Monoclinic PoTe3Se8 from first principles

This crystal was built from TeSe2 (P21) by replacing 25% of the Te by Po in an ordered pattern.

How was it computed?
The geometry is from r2SCAN+D3(BJ) (our DFT code, 600 eV cutoff) under symmetry constraints. Values from the hybrid HSE06+D3(BJ) (our DFT code) and rVV10 (our DFT code) follow a separate relaxation.

Computing times, on virtual CPUs of a shared AMD EPYC server
Method | k-points | One run
r2SCAN+D3(BJ) (our DFT code) | 4×4×3 | 1.7 min on 2 CPUs
r2SCAN+D3(BJ) (VASP) | 4×4×3 | not given
rVV10 (our DFT code) | 4×4×3 | 73 s on 2 CPUs
r2SCAN (VASP) | 4×4×3 | not given
HSE06+D3(BJ) (our DFT code) | 3×3×2 | 3.2 min on 2 CPUs
One run is the wall time to compute the 12-atom cell from scratch, at fixed geometry with those k-points, plus any analysis of its bands, orbitals and charges, which differs between methods. Semilocal runs correct the energies, forces and stresses of HSE06+D3(BJ) (our DFT code) for a coarse k-mesh, and a single run's time leaves them out.

Spin-orbit coupling is left out of the properties listed below, though the crystal holds Te. Spin-orbit coupling splits the 6p bands of Po by 2 eV or more, so the gaps, masses and densities of states of a method without it are rough. HSE06+D3(BJ) (our DFT code): In tests on layered crystals, this functional made a layer's own lattice about 1% too small, and put the layers about 3% too close. The HSE06+D3(BJ) k-mesh is coarse, which can put its gap about 0.05 eV off.

Where are the atoms?
The crystal is monoclinic, C2 (No. 5), with a = 10.721 Å, b = 8.394 Å, c = 7.742 Å, β = 91.7°. Its sites are Se 4c (0.3305, 0.047, 0.116), 4c (0.1683, 0.301, 0.389), 4c (0.3301, 0.547, 0.111), 4c (0.3268, 0.297, 0.617); Po 2b (0, 0.006, 1/2); Te 2a (0, 0.741, 0), 2b (0, 0.501, 1/2), 2a (0, 0.241, 0).

What is known of its stability?
At 0 K, r2SCAN+D3(BJ) finds no imaginary vibration at the zone centre. Its r2SCAN+D3(BJ) energy of mixing from TeSe2 and PoSe2 in the C2 structure is +4 meV/atom.

What does the calculation predict?
Property | Method and value
Band gap (eV) | r2SCAN+D3(BJ) gives 0.79, HSE06+D3(BJ) gives 1.00, rVV10 gives 0.34
Formation energy (eV/atom) | r2SCAN+D3(BJ) gives −0.022, HSE06+D3(BJ) gives −0.023, rVV10 gives −0.024
Volume per atom (Å³) | r2SCAN+D3(BJ) gives 29.02, HSE06+D3(BJ) gives 26.78, rVV10 gives 29.40
Bulk modulus (GPa) | rVV10 gives 29

In r2SCAN+D3(BJ) the gap is indirect; the valence edge is mainly Te p and Se p; the conduction edge is mainly Se p and Te p.